Crystal record: TbSc2NiC4 (C2/m)

The starting structure is that of Sc3OsC4 (C2/m), with the Sc on one of its sites replaced by Tb, and Os replaced by Ni.

Method
VASP relaxed the atoms and the lattice in PBE, with PBE PAW potentials (C, Sc_sv, Ni_pv, Tb_3), a 520 eV cutoff, Gaussian smearing of 0.1 eV and 6×6×4 k-points along the computed cell's own vectors. The spins are collinear and spin–orbit coupling is left out, so no moment has an orbital part. An atom's moment is the part within a sphere round it, so the atoms' moments needn't add up to the cell's.

Computing times, on virtual CPUs of a shared Intel Xeon server
Method | k-points | Work | Runs | Total CPU time
PBE (VASP) | 6×6×4 | 1 cell of 16 atoms, relaxed | 4 | 2.1 h
A total includes any relaxation, mostly from another method's geometry, and further runs for band edges, spin states, other properties or references, whose cells and meshes can differ.

The 4f electrons of Tb are frozen in the core, as in Tb³⁺, so no computed moment includes theirs. By Hund's rules the free ion has 9 μB, from spin and orbit together, and a crystal's field can lower that. The PBE formation energy is against the pure elements, each relaxed by the same method, and has no fitted corrections. In a test on known compounds, such values lay typically 0.05 eV per atom from measured enthalpies, and over 0.18 in one case of ten. It doesn't show whether the crystal is stable against other compounds.

Structure
The crystal is monoclinic (C2/m). Its 16-atom cell in fractional coordinates:
a, b, c = 6.761, 6.761, 7.104 Å; α, β, γ = 105.11°, 105.11°, 38.35°
C 0.538 0.2148 0.6782
C 0.2148 0.538 0.6782
C 0.5471 0.2197 0.2002
C 0.2197 0.5471 0.2002
C 0.7803 0.4529 0.7998
C 0.4529 0.7803 0.7998
C 0.7852 0.462 0.3218
C 0.462 0.7852 0.3218
Sc 0.5 0.5 0
Sc 0.5 0.5 0.5
Sc 0.8158 0.8158 0.4116
Sc 0.1842 0.1842 0.5884
Ni 0.0016 0.0016 0.2581
Ni 0.9984 0.9984 0.7419
Tb 0.8146 0.8146 0.9041
Tb 0.1854 0.1854 0.0959

Spin moments in μB, without the 4f electrons of Tb, in the same order of atoms:
PBE: 0.00 0.00 0.00 0.00 0.00 0.00 0.00 0.00 0.00 0.00 0.00 0.00 0.00 0.00 0.00 0.00

Results
Property | Method and value
Net spin moment of the 16-atom cell, without the 4f electrons of Tb | PBE gives 0.00 μB
Formation energy | PBE gives −0.335 eV/atom
Volume | PBE gives 12.11 Å³ per atom

In PBE the state given has no atom with a moment of 0.1 μB or more, and no gap or one of under 0.1 eV. Its spins started with sizes of 1.5 μB on Ni. The crystal was first relaxed from a start with parallel spins, and one other pattern of signs was then tried at that geometry. That ended with much the same moments as the first. An order that wasn't tried may lie lower. The relaxation kept the symmetry of the atoms and their starting spins. Any distortions of under 0.02 Å were then averaged out.